Computed properties of GeBi2S2Te2 (I-4m2)

GeBi2S2Te2 was derived from SnSb2S2Te2 (I-4m2; itself made from GeSb2Te4 by substitution) by replacing Sb by Bi, then replacing Sn by Ge.

How was it computed?
PBE: plane-wave DFT (GPAW), gave the structure
PET-MAD-S 1.6: machine-learned potential, relaxed for itself

Computing times, on virtual CPUs of a shared server
Method | k-points | One run
PBE (GPAW) | 6×6×6 | 2.1 min on 2 CPUs
rSCAN (VASP) | 6×6×6 | not given
PET-MAD-S 1.6 | n/a | under 1 s on 1 CPU
One run is the wall time to compute the 7-atom cell from scratch, at fixed geometry with those k-points, plus any analysis of its bands, orbitals and charges, which differs between methods.

A machine-learned potential finds that this structure, once disturbed, distorts and gains at least 79 meV per atom. The formation energy's elemental references include the S8 molecule.

Where are the atoms?
data_GeBi2S2Te2
_symmetry_space_group_name_H-M 'I-4m2'
_symmetry_Int_Tables_number 119
_cell_length_a 6.007
_cell_length_b 6.007
_cell_length_c 11.099
_cell_angle_alpha 90
_cell_angle_beta 90
_cell_angle_gamma 90
loop_
_atom_site_label
_atom_site_fract_x
_atom_site_fract_y
_atom_site_fract_z
S1 0 0 0.2434
Ge1 0 0 0
Bi1 0 0 0.5
Bi2 0.5 0 0.25
Te1 0 0.5 0.033

Ge has 2 S at 2.70 and 4 Te at 3.03 Å.

What does the calculation predict?
Property | Method and value
Formation energy (eV/atom) | PBE gives −0.079, PET-MAD-S 1.6 gives −0.096
Volume per atom (Å³) | PBE gives 28.61, PET-MAD-S 1.6 gives 28.20
Highest TO phonon at Γ (cm⁻¹) | PET-MAD-S 1.6 gives 229

It has no band gap in PBE.

What is known of its stability?
At 0 K, local-orbital PBE in the program CP2K finds it unstable, with imaginary vibration at the zone centre (down to 157i cm⁻¹).